ZrTi2Ni9 (R-3m)

The starting structure is Materials Project mp-1095547.

VASP relaxed the atoms and the lattice in PBE, with PBE PAW potentials (Ti_pv, Ni_pv, Zr_sv), a 520 eV cutoff, Gaussian smearing of 0.1 eV and 6×6×6 k-points along the computed cell's own vectors. The spins are collinear and spin–orbit coupling is left out, so no moment has an orbital part. An atom's moment is the part within a sphere round it, so the atoms' moments needn't add up to the cell's.

Computing times, on virtual CPUs of a shared server
Method | k-points | Work | Runs | Total CPU time
PBE (VASP) | 6×6×6 | 1 cell of 12 atoms, relaxed | 6 | 15 h
A total includes any relaxation, mostly from another method's geometry, and further runs for band edges, spin states, other properties or references, whose cells and meshes can differ.

The PBE formation energy is against the pure elements, each relaxed by the same method, and has no fitted corrections. In a test on known compounds, such values lay typically 0.05 eV per atom from measured enthalpies, and over 0.18 in one case of ten. It doesn't show whether the crystal is stable against other compounds.

Property | Method and value
Net spin moment of the 12-atom cell | PBE gives 0.00 μB
Formation energy | PBE gives −0.463 eV/atom
Volume | PBE gives 12.15 Å³ per atom

In PBE the state given has no atom with a moment of 0.1 μB or more, and no gap or one of under 0.1 eV. Its spins started with sizes of 1.5 μB on Ni. The crystal was first relaxed from a start with parallel spins, and two other patterns of signs were then tried at that geometry. Both ended with much the same moments as the first. An order that wasn't tried may lie lower. The relaxation kept the symmetry of the atoms and their starting spins. Any distortions of under 0.02 Å were then averaged out.

The crystal is trigonal, R-3m (No. 166, hexagonal axes), with a = 5.162 Å, c = 18.954 Å. These and the sites are of the conventional cell, and the computed one has 12 atoms.

Element | Site | Position | Spin moment in PBE (μB)
Ti | 6c | 0, 0, 0.2191 | 0.00
Ni | 9e | 0, 1/2, 0 | 0.00
Ni | 18h | 0.1739, 0.3478, 0.1122 | 0.00
Zr | 3a | 0, 0, 0 | 0.00